Computed properties of CaY2SnS6 (P-6m2)

This crystal was modelled from MgY2GeS6 (P-6m2; itself made from YMnO3 by substitution) by replacing Ge by Sn, then replacing Mg by Ca.

Method
We optimised the atoms and lattice with plane-wave PBE in GPAW, keeping the symmetry. We then ran the hybrid HSE06 (VASP) on the result. For comparison we relaxed it with the machine-learned potential PET-OMat-S.

Computing times, on virtual CPUs of a shared server
Method | k-points | One run
PBE (GPAW) | 8×8×2 | 4 min on 2 CPUs
HSE06 (VASP) | 4×4×1 | not given
PET-OMat-S | n/a | under 1 s on 1 CPU
One run is the wall time to compute the 10-atom cell from scratch, at fixed geometry with those k-points, plus any analysis of its bands, orbitals and charges, which differs between methods.

A machine-learned potential finds that this structure, once disturbed, distorts and gains at least 85 meV per atom. The formation energy's elemental references include the S8 molecule.

Structure
The crystal is hexagonal (P-6m2). Its primitive cell in JSON:
{"lattice_angstrom": [[4.5184, 0.0, 0.0], [-2.2592, 3.9131, 0.0], [0.0, 0.0, 14.7536]], "species": ["Ca", "S", "S", "S", "S", "S", "S", "Sn", "Y", "Y"], "fractional": [[0.6667, 0.3333, 0.5], [0.3333, 0.6667, 0.1666], [0.6667, 0.3333, 0.6858], [0.6667, 0.3333, 0.3142], [0.3333, 0.6667, 0.8334], [0.0, 0.0, 0.0], [0.0, 0.0, 0.5], [0.3333, 0.6667, 0.0], [0.0, 0.0, 0.265], [0.0, 0.0, 0.735]]}

Stability
At 0 K, PET-OMat-S finds it unstable, with imaginary vibration at the zone centre (down to 129i cm⁻¹).

Properties
Method | Band gap (eV) | Formation energy (eV/atom) | Volume per atom (Å³) | Bulk modulus (GPa)
PBE | 0.10 | −1.385 | 26.09 | n/a
HSE06 | 0.59 | n/a | n/a | n/a
PET-OMat-S | n/a | −1.367 | 26.05 | 56

The PBE gap is so narrow that the bands may be crossed or inverted.